Relaxed structures: Ti3O5

In Ti3O5, one Ti atom in 12 (site 2 of 2) was replaced by Li, Cr or Pt. All runs used one cell of 32 atoms, in which the atoms and the lattice relaxed.

Li substituting for Ti (site 2 of 2) in Ti3O5 (C2/c), 1 in 12, relaxed in r2SCAN:
32
Lattice="5.0374 -2.5186 0.0325 2.394 2.5123 6.6243 -2.6399 -5.0364 6.5975" pbc="T T T"
O 1.513 -0.803 1.057
O 4.298 -1.635 1.68
O -0.353 -1.712 2.941
Ti 3.721 -2.509 3.318
O 2.745 -0.822 3.675
O 0.189 -4.235 4.315
O 5.238 -1.728 4.361
Ti 4.439 0.013 4.738
Ti -0.609 -2.539 4.791
O 3.05 -3.474 4.971
Ti 1.687 -5.03 5.189
Ti 1.69 0.012 5.182
O 0.884 -1.697 5.591
O 3.361 -5.889 6.218
O 3.347 -0.788 6.248
Ti 2.418 -7.455 6.684
Ti 2.42 -2.562 6.657
O 1.368 -4.218 6.937
O 1.439 0.795 6.994
O 3.908 -3.221 7.618
Ti 3.114 -0.034 8.081
Li 3.242 -5.012 8.176
O 1.714 -1.539 8.267
Ti 0.391 -5.006 8.42
Ti 5.345 -2.568 8.479
O -0.335 -3.393 8.94
O 4.576 -0.827 8.938
O 2 -4.238 9.601
Ti 1.035 -2.558 9.891
O 5.147 -3.322 10.299
O 0.406 -3.468 11.605
O 3.277 -4.257 12.212

Li substituting for Ti (site 2 of 2) in Ti3O5 (C2/c), 1 in 12, relaxed in PBEsol:
32
Lattice="5.0252 -2.5023 0.0306 2.3879 2.5003 6.6039 -2.6388 -5.0096 6.5781" pbc="T T T"
O 1.511 -0.801 1.051
O 4.292 -1.626 1.674
O -0.353 -1.703 2.928
Ti 3.708 -2.494 3.309
O 2.737 -0.813 3.671
O 0.187 -4.213 4.301
O 5.222 -1.717 4.346
Ti 4.426 0.02 4.719
Ti -0.609 -2.52 4.77
O 3.033 -3.458 4.953
Ti 1.676 -4.999 5.176
Ti 1.686 0.02 5.174
O 0.874 -1.686 5.573
O 3.35 -5.853 6.191
O 3.334 -0.783 6.226
Ti 2.411 -2.55 6.632
Ti 2.41 -7.415 6.663
O 1.365 -4.193 6.922
O 1.433 0.797 6.977
O 3.897 -3.19 7.591
Ti 3.097 -0.033 8.049
Li 3.227 -4.983 8.139
O 1.707 -1.532 8.241
Ti 0.39 -4.989 8.402
Ti 5.336 -2.545 8.46
O -0.34 -3.374 8.916
O 4.561 -0.813 8.912
O 1.996 -4.214 9.566
Ti 1.027 -2.546 9.858
O 5.131 -3.3 10.271
O 0.404 -3.448 11.567
O 3.266 -4.237 12.174

Cr substituting for Ti (site 2 of 2) in Ti3O5 (C2/c), 1 in 12, spin-polarized, relaxed in r2SCAN:
32
Lattice="5.0586 -2.4866 -0.0001 2.3934 2.546 6.6489 -2.7266 -5.0366 6.6272" pbc="T T T"
O 1.519 -0.785 1.027
O 4.402 -1.497 1.658
O 2.245 -3.317 2.302
O -0.374 -1.74 2.957
Ti 3.77 -2.474 3.312
O 2.753 -0.771 3.686
O 5.216 -1.662 4.359
Ti -0.65 -2.472 4.781
Ti 4.48 0.084 4.784
O 3.032 -3.448 4.969
Ti 1.605 -4.933 5.183
Ti 1.702 0.02 5.24
O 0.826 -1.745 5.606
O 3.398 -0.756 6.238
O 3.309 -5.791 6.255
Ti 2.378 -2.453 6.615
O 1.384 -4.211 7.055
O 1.432 0.798 7.054
O 3.873 -3.293 7.678
Cr 2.965 -4.995 8.044
Ti 3.136 -0.037 8.126
O 1.701 -1.51 8.296
Ti 0.238 -5.038 8.491
Ti 5.344 -2.564 8.499
O -0.504 -3.31 8.911
O 1.968 -4.203 9.604
Ti 0.932 -2.48 9.904
O 5.089 -3.244 10.346
O 2.481 -1.676 10.983
O 0.351 -3.45 11.597
O 3.226 -4.19 12.248
Ti -0.318 -2.491 13.25

Cr substituting for Ti (site 2 of 2) in Ti3O5 (C2/c), 1 in 12, spin-polarized, relaxed in PBEsol (doubtful):
32
Lattice="5.0004 -2.4843 -0.012 2.3307 2.5039 6.6319 -2.6958 -5.0014 6.6434" pbc="T T T"
O 1.499 -0.824 1.015
O 4.335 -1.563 1.659
O 2.167 -3.296 2.318
O -0.361 -1.711 2.939
Ti 3.687 -2.493 3.322
O 2.689 -0.773 3.688
O 0.134 -4.193 4.32
O 5.16 -1.662 4.328
Ti 4.36 0.096 4.738
Ti -0.649 -2.461 4.781
O 2.993 -3.423 4.969
Ti 1.616 -4.934 5.173
Ti 1.632 0.046 5.208
O 0.834 -1.691 5.629
O 3.314 -5.801 6.238
O 3.313 -0.786 6.233
Ti 2.319 -7.454 6.651
Ti 2.361 -2.489 6.655
O 1.356 -4.223 7.018
O 1.354 0.796 7.025
O 3.812 -3.317 7.661
Cr 2.915 -5.016 8.035
Ti 3.016 -0.062 8.074
O 1.644 -1.551 8.288
Ti 0.256 -5.004 8.515
Ti 5.278 -2.537 8.502
O -0.524 -3.3 8.91
O 1.962 -4.208 9.568
Ti 0.927 -2.522 9.923
O 5.004 -3.265 10.332
O 0.273 -3.427 11.614
O 3.145 -4.161 12.256

Pt substituting for Ti (site 2 of 2) in Ti3O5 (C2/c), 1 in 12, relaxed in r2SCAN:
32
Lattice="5.054 -2.395 0.0249 2.489 2.5841 6.5694 -2.8261 -5.1278 6.5511" pbc="T T T"
O 1.554 -0.76 1.093
O 4.037 -1.822 1.749
O 2.08 -3.264 2.449
O -0.394 -1.789 3.006
Ti 3.63 -2.444 3.452
O 2.83 -0.694 3.682
O 5.234 -1.63 4.34
Ti 4.51 0.163 4.757
Ti -0.435 -2.747 4.87
O 3.038 -3.514 5.017
Ti 1.725 0.119 5.146
Ti 1.618 -5.06 5.282
O 0.981 -1.587 5.453
O -1.757 -3.522 6.037
O 3.372 -0.684 6.246
O 0.698 -3.791 6.467
Ti 2.177 -7.399 6.74
Ti 2.339 -2.572 6.664
O 1.502 0.877 6.959
O 4.007 -2.852 7.542
Pt 2.942 -4.959 7.795
Ti 3.217 0.153 8.037
Ti 0.431 -5.021 8.208
O 1.667 -1.505 8.172
Ti 5.423 -2.379 8.479
O -0.359 -3.434 8.872
O 1.98 -4.284 9.482
Ti 0.955 -2.548 9.813
O 5.171 -3.204 10.223
O 2.591 -1.788 10.71
O 0.314 -3.494 11.516
O 3.211 -4.241 12.046

Pt substituting for Ti (site 2 of 2) in Ti3O5 (C2/c), 1 in 12, relaxed in PBEsol:
32
Lattice="5.0364 -2.3924 0.0094 2.454 2.5678 6.5417 -2.8208 -5.0896 6.5342" pbc="T T T"
Ti 4.991 -2.279 0.186
O 1.54 -0.764 1.086
O 4.016 -1.811 1.733
O 2.066 -3.252 2.435
O -0.398 -1.771 2.994
Ti 3.607 -2.424 3.434
O 2.803 -0.681 3.654
O 5.203 -1.627 4.309
Ti 4.474 0.162 4.717
Ti -0.457 -2.725 4.836
O 3.01 -3.505 4.988
Ti 1.713 0.127 5.124
Ti 1.623 -5.012 5.268
O 0.953 -1.575 5.426
O -1.755 -3.523 6.011
O 3.338 -0.692 6.207
O 0.668 -3.769 6.465
Ti 2.304 -2.555 6.628
O 1.471 0.878 6.936
O 3.944 -2.86 7.531
Pt 2.941 -4.952 7.736
Ti 3.165 0.126 7.999
O 1.641 -1.483 8.14
Ti 0.414 -4.981 8.165
Ti 5.384 -2.375 8.449
O -0.39 -3.4 8.84
O 1.961 -4.271 9.415
Ti 0.947 -2.537 9.771
O 5.15 -3.188 10.19
O 2.579 -1.783 10.664
O 0.293 -3.459 11.473
O 3.181 -4.207 12.012
